Relaxed structures: SnGe3Si

One point defect at a time was put into SnGe3Si: Ge vacancy (next to 1 Si and 3 Sn); Sn-on-Ge antisite (next to 1 Si and 3 Sn); Ge vacancy (next to 4 Sn). The perfect cell has 30 atoms. Its lattice was held, and the atoms relaxed.

SnGe3Si (P1), relaxed in PBEsol:
30
Lattice="-0.0026 7.0994 -0.0018 -6.1474 3.5519 0.0018 -0.0065 -2.3707 16.7845" pbc="T T T"
Ge -0.001 -0.001 2.498
Ge -2.051 3.55 2.498
Ge -4.101 7.1 2.498
Sn -4.1 2.367 3.507
Sn -0.002 2.366 3.505
Sn -2.052 5.916 3.505
Ge -4.102 2.366 6.156
Ge -0.004 2.365 6.154
Ge -2.054 5.915 6.154
Si -2.053 1.182 6.882
Si -4.103 4.733 6.882
Si -0.005 4.731 6.88
Ge -2.053 1.182 9.286
Ge -4.103 4.732 9.286
Ge -0.006 4.731 9.284
Ge -0.005 -0.003 10.069
Ge -2.055 3.548 10.069
Ge -4.105 7.098 10.069
Ge -0.005 -0.003 12.536
Ge -2.055 3.547 12.536
Ge -4.105 7.098 12.536
Si -4.104 2.365 13.265
Si -0.007 2.363 13.263
Si -2.057 5.914 13.263
Ge -4.105 2.364 15.654
Ge -0.007 2.362 15.653
Ge -2.057 5.913 15.653
Sn -2.056 1.18 16.662
Sn -4.106 4.73 16.662
Sn -0.008 4.729 16.66

A neutral Ge vacancy (next to 1 Si and 3 Sn) in SnGe3Si (P1), 30-atom cell, relaxed in PBEsol:
29
Lattice="-0.0026 7.0994 -0.0018 -6.1474 3.5519 0.0018 -0.0065 -2.3707 16.7845" pbc="T T T"
Ge -1.97 3.591 2.089
Ge -6.085 3.597 2.474
Ge -4.03 7.125 2.489
Sn -3.965 2.444 3.448
Sn -0.033 2.468 3.461
Sn -1.967 5.834 3.455
Ge -0.042 2.346 6.142
Ge -4.1 2.367 6.133
Ge -2.079 5.89 6.135
Si -2.089 1.154 6.903
Si -4.132 4.722 6.891
Si -0.02 4.717 6.874
Ge -2.136 1.127 9.334
Ge -4.173 4.705 9.315
Ge -0.059 4.693 9.305
Ge -0.071 -0.039 10.104
Ge -2.118 3.508 10.089
Ge -4.199 7.045 10.187
Ge -0.129 -0.06 12.585
Ge -2.168 3.472 12.571
Ge -4.257 7.013 12.716
Si -2.153 5.83 13.35
Si -4.221 2.326 13.352
Si -0.214 2.25 13.476
Ge -1.937 -1.11 15.758
Ge -3.962 2.425 15.757
Sn -1.301 1.604 16.061
Sn -4.306 4.986 16.638
Sn -6.022 7.978 16.619

A neutral Ge vacancy (next to 1 Si and 3 Sn) in SnGe3Si (P1), 30-atom cell, relaxed in r2SCAN:
29
Lattice="-0.0012 7.1117 0.0033 -6.1583 3.5569 -0.0033 0.0139 -2.3628 16.7864" pbc="T T T"
Ge -1.925 3.626 2.162
Ge -6.069 3.617 2.49
Ge -4.009 7.153 2.504
Sn -3.953 2.457 3.425
Sn -1.946 5.889 3.457
Sn -6.14 6.03 3.458
Ge -4.088 2.382 6.118
Ge -0.025 2.361 6.143
Ge -2.065 5.91 6.137
Si -2.078 1.165 6.897
Si -4.123 4.738 6.887
Si -0.002 4.735 6.875
Ge -2.13 1.135 9.326
Ge -4.17 4.715 9.309
Ge -0.048 4.706 9.304
Ge -0.064 -0.034 10.097
Ge -2.113 3.517 10.084
Ge -4.199 7.059 10.182
Ge -0.131 -0.067 12.571
Ge -2.176 3.477 12.56
Ge -4.267 7.02 12.714
Si -4.23 2.331 13.338
Si -2.153 5.836 13.342
Si -0.235 2.239 13.466
Ge -3.977 2.45 15.736
Ge -1.926 5.985 15.741
Sn -1.349 1.582 16.108
Sn -4.275 5.004 16.665
Sn -6.006 8.021 16.654

A neutral Sn-on-Ge antisite (next to 1 Si and 3 Sn) in SnGe3Si (P1), 30-atom cell, relaxed in PBEsol:
30
Lattice="-0.0026 7.0994 -0.0018 -6.1474 3.5519 0.0018 -0.0065 -2.3707 16.7845" pbc="T T T"
Ge -0.001 0.014 2.544
Ge -2.068 3.542 2.543
Ge -4.085 7.093 2.543
Sn -4.109 2.362 3.539
Sn -0.003 2.377 3.528
Sn -2.044 5.911 3.537
Ge -4.107 2.363 6.175
Ge -0.004 2.372 6.161
Ge -2.048 5.912 6.173
Si -2.049 1.185 6.873
Si -4.106 4.735 6.873
Si -0.005 4.727 6.888
Ge -2.046 1.186 9.267
Ge -4.11 4.736 9.267
Ge -0.006 4.722 9.277
Ge -0.004 -0.015 10.04
Ge -2.068 3.554 10.04
Ge -4.091 7.104 10.04
Ge -0.005 -0.014 12.495
Ge -2.067 3.554 12.496
Ge -4.093 7.104 12.496
Si -0.006 2.365 13.127
Si -4.105 2.365 13.246
Si -2.056 5.914 13.244
Ge -4.106 2.363 15.637
Ge -2.056 5.912 15.635
Sn -0.007 2.361 15.663
Sn -0.006 -2.252 16.728
Sn -2.161 1.12 16.726
Sn -4.001 4.67 16.726

A neutral Ge vacancy (next to 4 Sn) in SnGe3Si (P1), 30-atom cell, relaxed in PBEsol:
29
Lattice="-0.0026 7.0994 -0.0018 -6.1474 3.5519 0.0018 -0.0065 -2.3707 16.7845" pbc="T T T"
Sn -6.142 3.572 0.411
Ge -2.069 3.547 2.555
Ge -4.087 7.089 2.555
Sn -0.009 1.923 3.348
Sn -4.499 2.569 3.369
Sn -1.654 6.126 3.374
Ge -0.006 2.342 6.058
Ge -4.118 2.366 6.068
Ge -2.042 5.915 6.068
Si -2.054 1.176 6.815
Si -4.105 4.726 6.814
Si -0.007 4.724 6.823
Ge -2.064 1.187 9.244
Ge -4.094 4.737 9.243
Ge -0.006 4.716 9.254
Ge -0.005 0.002 10.038
Ge -2.059 3.544 10.064
Ge -4.1 7.094 10.064
Ge -6.152 3.561 12.538
Ge -2.059 3.548 12.553
Ge -4.099 7.098 12.553
Si -4.119 2.362 13.304
Si -6.153 5.935 13.314
Si -2.039 5.911 13.305
Ge -4.221 2.308 15.709
Ge -1.936 5.857 15.712
Ge -6.152 6.061 15.725
Sn -2.059 1.189 16.686
Sn -4.1 4.738 16.686
